Monoclinic Mg2OsRuSe8 from first principles

Mg2OsRuSe8 was built from MgRuO4 (P2/c) by replacing 50% of the Ru by Os in an ordered pattern, then replacing O by Se.

Our DFT code relaxed the cell in r2SCAN, with our DFT code's soft PAW datasets, plane waves to 500 eV, Gaussian smearing of 0.1 eV. That geometry also served for PBEsol+SOC (VASP). A copy was also relaxed with PBEsol (our DFT code) and the machine-learned potential MACE-MPA-0.

Computing times, on virtual CPUs of a shared AMD EPYC server
Method | k-points | One run
r2SCAN (our DFT code) | 6×5×5 | 3.6 min on 1 CPU
PBEsol (our DFT code) | 6×5×5 | 2 min on 1 CPU
PBEsol+SOC (VASP) | 6×5×5 | not given
mTASK (VASP) | 6×5×5 | not given
MS2 (VASP) | 6×5×5 | not given
HSE06 (our DFT code) | 6×5×5 | 1.6 min on 12 CPUs
MACE-MPA-0 | n/a | under 1 s on 1 CPU
One run is the wall time to compute the 12-atom cell from scratch, at fixed geometry with those k-points, plus any analysis of its bands, orbitals and charges, which differs between methods.

The cell's proportions changed by 30% as it relaxed. The density of states is a broadened average over interpolated bands, and can be 20% or more from the value at the Fermi level itself.

The crystal is monoclinic (P2). Its primitive cell in fractional coordinates:
a, b, c = 5.112, 7.95, 6.474 Å; α, β, γ = 90°, 88.89°, 90°
Se 0.2025 0.1425 0.1368
Se 0.7942 0.8567 0.865
Se 0.7975 0.1425 0.3632
Se 0.2058 0.8567 0.635
Se 0.2412 0.4131 0.5688
Se 0.7584 0.5875 0.4311
Se 0.7588 0.4131 0.9312
Se 0.2416 0.5875 0.0689
Mg 0 0.1598 0.75
Mg 0 0.8401 0.25
Os 0.5 0.6274 0.75
Ru 0.5 0.3731 0.25

Property | Method and value
Formation energy (eV/atom) | r2SCAN gives −0.467, PBEsol gives −0.389, MACE-MPA-0 gives −0.361
Volume per atom (Å³) | r2SCAN gives 21.92, PBEsol gives 21.38, MACE-MPA-0 gives 22.90
Bulk modulus (GPa) | PBEsol gives 67, MACE-MPA-0 gives 55
Density of states within 0.4 eV of E_F (states/eV per atom) | r2SCAN gives 0.31, PBEsol gives 0.34, PBEsol+SOC gives 0.37
Shear modulus (GPa) | PBEsol gives 31, MACE-MPA-0 gives 14
Debye temperature from elasticity (K) | PBEsol gives 268, MACE-MPA-0 gives 182

It has no band gap in r2SCAN, and the states at the Fermi level are mainly Se p and Os d.

At 0 K, r2SCAN finds no imaginary vibration at the zone centre.